Relaxed structures: Mg3MnO4

Biaxial strain was applied to Mg3MnO4 in the (001) plane. Positive strain is tensile. The atoms and the rest of the lattice relaxed, so that the only stress is the imposed one.

Mg3MnO4 (Pm-3m), -2% biaxial strain in the (001) plane, spin-polarized, relaxed in PBEsol (VASP):
{"group": "P4/mmm", "cell": {"a": 4.177, "c": 4.335}, "sites": [["Mg", "1c", 0.5, 0.5, 0], ["Mg", "2e", 0, 0.5, 0.5], ["Mn", "1a", 0, 0, 0], ["O", "1b", 0, 0, 0.5], ["O", "1d", 0.5, 0.5, 0.5], ["O", "2f", 0, 0.5, 0]]}

Mg3MnO4 (Pm-3m), -1% biaxial strain in the (001) plane, spin-polarized, relaxed in PBEsol (VASP):
{"group": "P4/mmm", "cell": {"a": 4.22, "c": 4.298}, "sites": [["Mg", "1c", 0.5, 0.5, 0], ["Mg", "2e", 0, 0.5, 0.5], ["Mn", "1a", 0, 0, 0], ["O", "1b", 0, 0, 0.5], ["O", "1d", 0.5, 0.5, 0.5], ["O", "2f", 0, 0.5, 0]]}

Mg3MnO4 (Pm-3m), +1% biaxial strain in the (001) plane, spin-polarized, relaxed in PBEsol (VASP):
{"group": "P4/mmm", "cell": {"a": 4.305, "c": 4.229}, "sites": [["Mg", "1c", 0.5, 0.5, 0], ["Mg", "2e", 0, 0.5, 0.5], ["Mn", "1a", 0, 0, 0], ["O", "1b", 0, 0, 0.5], ["O", "1d", 0.5, 0.5, 0.5], ["O", "2f", 0, 0.5, 0]]}

Mg3MnO4 (Pm-3m), +2% biaxial strain in the (001) plane, spin-polarized, relaxed in PBEsol (VASP):
{"group": "P4/mmm", "cell": {"a": 4.347, "c": 4.197}, "sites": [["Mg", "1c", 0.5, 0.5, 0], ["Mg", "2e", 0, 0.5, 0.5], ["Mn", "1a", 0, 0, 0], ["O", "1b", 0, 0, 0.5], ["O", "1d", 0.5, 0.5, 0.5], ["O", "2f", 0, 0.5, 0]]}

Mg3MnO4 (Pm-3m), +2% biaxial strain in the (001) plane, other dimensions held, spin-polarized, relaxed in PBEsol (VASP):
{"group": "P4/mmm", "cell": {"a": 4.347, "c": 4.262}, "sites": [["Mg", "1c", 0.5, 0.5, 0], ["Mg", "2e", 0, 0.5, 0.5], ["Mn", "1a", 0, 0, 0], ["O", "1b", 0, 0, 0.5], ["O", "1d", 0.5, 0.5, 0.5], ["O", "2f", 0, 0.5, 0]]}
